Relaxed structures: Fe2Co3Ni3

In Fe2Co3Ni3, one Co atom in 12 (next to 2 Co, 4 Fe and 6 Ni) was replaced by Al, Pt or Au. All runs used one cell of 32 atoms, in which the atoms and the lattice relaxed.

Al substituting for Co (next to 2 Co, 4 Fe and 6 Ni) in Fe2Co3Ni3 (P-4m2), 1 in 12, spin-polarized, relaxed in PBEsol:
32
Lattice="0 7.0345 0 -6.9765 0 0 3.4883 3.5173 6.9455" pbc="T T T"
Co -3.488 1.759 1.729
Al 0 1.759 1.746
Ni -5.231 3.532 1.746
Ni -1.745 3.532 1.746
Co -3.488 5.276 1.723
Co 0 5.276 1.722
Ni -5.231 7.019 1.746
Ni -1.745 7.019 1.746
Fe -3.488 3.516 3.47
Fe 0 3.565 3.519
Ni -5.226 5.276 3.476
Ni -1.751 5.276 3.476
Fe -3.488 7.036 3.47
Fe 0 6.986 3.519
Ni -1.744 8.793 3.491
Ni 1.744 8.793 3.491
Co -1.746 3.517 5.218
Co 1.746 3.517 5.218
Ni -3.488 5.276 5.202
Ni 0 5.276 5.206
Co -1.746 7.035 5.218
Co 1.746 7.035 5.218
Ni -3.488 8.793 5.196
Ni 0 8.793 5.192
Co -1.727 5.276 6.921
Co 1.727 5.276 6.921
Fe 0 7.041 6.945
Fe -3.488 7.067 6.908
Co -1.739 8.793 6.939
Co 1.739 8.793 6.939
Fe -3.488 10.52 6.908
Fe 0 10.545 6.945

Pt substituting for Co (next to 2 Co, 4 Fe and 6 Ni) in Fe2Co3Ni3 (P-4m2), 1 in 12, spin-polarized, relaxed in PBEsol:
32
Lattice="0 7.0464 0 -7.045 0 0 3.5225 3.5232 6.9358" pbc="T T T"
Co -3.523 1.762 1.718
Pt 0 1.762 1.729
Ni -5.256 3.553 1.743
Ni -1.789 3.553 1.743
Co -3.523 5.285 1.725
Co 0 5.285 1.726
Ni -5.256 7.017 1.743
Ni -1.789 7.017 1.743
Fe -3.523 3.533 3.475
Fe 0 3.565 3.513
Ni -5.277 5.285 3.477
Ni -1.768 5.285 3.477
Fe -3.523 7.036 3.475
Fe 0 7.004 3.513
Ni -5.246 8.808 3.496
Ni -1.799 8.808 3.496
Co -1.762 3.524 5.213
Co 1.762 3.524 5.213
Ni -3.523 5.285 5.2
Ni 0 5.285 5.194
Co -1.762 7.046 5.213
Co 1.762 7.046 5.213
Ni -3.523 8.808 5.186
Ni 0 8.808 5.187
Co -1.719 5.285 6.903
Co 1.719 5.285 6.903
Fe -3.523 7.098 6.896
Fe 0 7.055 6.93
Co -1.754 8.808 6.924
Co 1.754 8.808 6.924
Fe -3.523 10.518 6.896
Fe 0 10.561 6.93

Au substituting for Co (next to 2 Co, 4 Fe and 6 Ni) in Fe2Co3Ni3 (P-4m2), 1 in 12, spin-polarized, relaxed in PBEsol:
32
Lattice="0 7.0559 0 -7.0378 0 0 3.5189 3.528 6.9659" pbc="T T T"
Co -3.519 1.764 1.73
Au 0 1.764 1.742
Ni -5.238 3.57 1.749
Ni -1.799 3.57 1.749
Co -3.519 5.292 1.73
Co 0 5.292 1.734
Ni -5.238 7.014 1.749
Ni -1.799 7.014 1.749
Fe -3.519 3.54 3.492
Fe 0 3.588 3.545
Ni -5.27 5.292 3.496
Ni -1.768 5.292 3.496
Fe -3.519 7.044 3.492
Fe 0 6.996 3.545
Ni -5.232 8.82 3.523
Ni -1.806 8.82 3.523
Co -1.762 3.529 5.234
Co 1.762 3.529 5.234
Ni -3.519 5.292 5.23
Ni 0 5.292 5.219
Co -1.762 7.055 5.234
Co 1.762 7.055 5.234
Ni -3.519 8.82 5.205
Ni 0 8.82 5.203
Co -1.705 5.292 6.923
Co 1.705 5.292 6.923
Fe -3.519 7.124 6.913
Co -1.75 8.82 6.949
Co 1.75 8.82 6.949
Fe -3.519 10.515 6.913
Fe 0 7.067 6.956
Fe 0 10.573 6.956
